Na3LiCl4 (Imm2)

This crystal was modelled from LiF (P63/mmc) by replacing F by Cl, then replacing 75% of the Li by Na in an ordered pattern.

We optimised the atoms and lattice with plane-wave r2SCAN in our DFT code, keeping the symmetry. We then ran AM05 (VASP) on the result. For comparison we relaxed it with the hybrid HSE06 (our DFT code) and PBEsol (our DFT code).

Computing times, on virtual CPUs of a shared AMD EPYC server
Method | k-points | One run
r2SCAN (our DFT code) | 7×7×7 | 84 s on 1 CPU
PBEsol (our DFT code) | 7×7×7 | 52 s on 1 CPU
AM05 (VASP) | 7×7×7 | not given
OFR2 (VASP) | 7×7×7 | not given
HSE06 (our DFT code) | 4×4×4 | 47 s on 2 CPUs
One run is the wall time to compute the 8-atom cell from scratch, at fixed geometry with those k-points, plus any analysis of its bands, orbitals and charges, which differs between methods. Semilocal runs correct the energies, forces and stresses of HSE06 (our DFT code) for a coarse k-mesh, and a single run's time leaves them out.

The HSE06 k-mesh is coarse, which can put its gap about 0.05 eV off.

The crystal is orthorhombic, Imm2 (No. 44), with a = 4.581 Å, b = 10.974 Å, c = 8.004 Å. Its sites are Na 4d (0, 0.2493, 0.665), 2a (0, 0, 0.334); Li 2b (0, 1/2, 0.338); Cl 2b (1/2, 0, 0.146), 2a (0, 0, 0.685), 4d (0, 0.2544, 0.333). Na has 5 Cl at 2.66 to 2.81 Å; Li has 5 Cl at 2.47 to 2.70 Å.

Property | r2SCAN | HSE06 | PBEsol | AM05
Band gap (eV) | 5.56 | 6.18 | 4.83 | 5.03
Formation energy (eV/atom) | −2.024 | −1.899 | −1.802 | n/a
Volume per atom (Å³) | 25.15 | 25.56 | 25.00 | n/a
Mean static permittivity | 6.3 | n/a | 6.3 | n/a
Bulk modulus (GPa) | n/a | 21 | 21 | n/a
Harmonic-mean electron mass (m_e) | 0.482 | 0.476 | 0.468 | 0.477
Harmonic-mean hole mass (m_e) | 1.39 | 1.35 | 1.33 | 1.36
Long-wavelength refractive index | 1.48 | n/a | 1.52 | 1.51
Shear modulus (GPa) | n/a | 6 | 6 | n/a

In r2SCAN the gap is direct in this ordered cell; the valence edge is mainly Cl p; the conduction edge is mainly Na s and Cl s.

At 0 K, r2SCAN finds no imaginary vibration at the zone centre. Its r2SCAN energy of mixing from LiCl and NaCl in the P63/mmc structure is +18 meV/atom.